Orthorhombic LaPtInSi2 from first principles

The starting structure is that of LaPt2Si2 (P4/nmm), with 1/2 of the Pt replaced by In in one ordered arrangement.

GPAW relaxed the cell in PBE, with GPAW's PBE PAW data sets, plane waves to 550 eV, Gaussian smearing of 0.1 eV. A copy was also relaxed with the machine-learned potential PET-MAD-S 1.6.

Computing times, on virtual CPUs of a shared server
Method | k-points | One run
PBE (GPAW) | 7×7×3 | 2.2 min on 6 CPUs
r2SCAN (VASP) | 7×7×3 | not given
PET-MAD-S 1.6 | n/a | under 1 s on 1 CPU
One run is the wall time to compute the 10-atom cell from scratch, at fixed geometry with those k-points, plus any analysis of its bands, orbitals and charges, which differs between methods.

The density of states is a broadened average over interpolated bands, and can be 20% or more from the value at the Fermi level itself.

{"space_group": "Pmm2 (No. 25)", "abc_angstrom": [4.38, 4.531, 10.4], "angles": [90, 90, 90], "sites": [["Si", "1a", 0, 0, 0.5221], ["Si", "1d", 0.5, 0.5, 0.5108], ["Si", "1c", 0.5, 0, 0.1217], ["Si", "1b", 0, 0.5, 0.8505], ["In", "1d", 0.5, 0.5, 0.9967], ["In", "1c", 0.5, 0, 0.3692], ["La", "1c", 0.5, 0, 0.7534], ["La", "1b", 0, 0.5, 0.2615], ["Pt", "1a", 0, 0, 0.9978], ["Pt", "1b", 0, 0.5, 0.6163]]}

Property | Method and value
Formation energy (eV/atom) | PBE gives −0.619, PET-MAD-S 1.6 gives −0.688
Density of states within 0.4 eV of E_F (states/eV per atom) | PBE gives 0.34

At 0 K, PET-MAD-S 1.6 finds it unstable, with imaginary vibration at the zone centre (down to 54i cm⁻¹).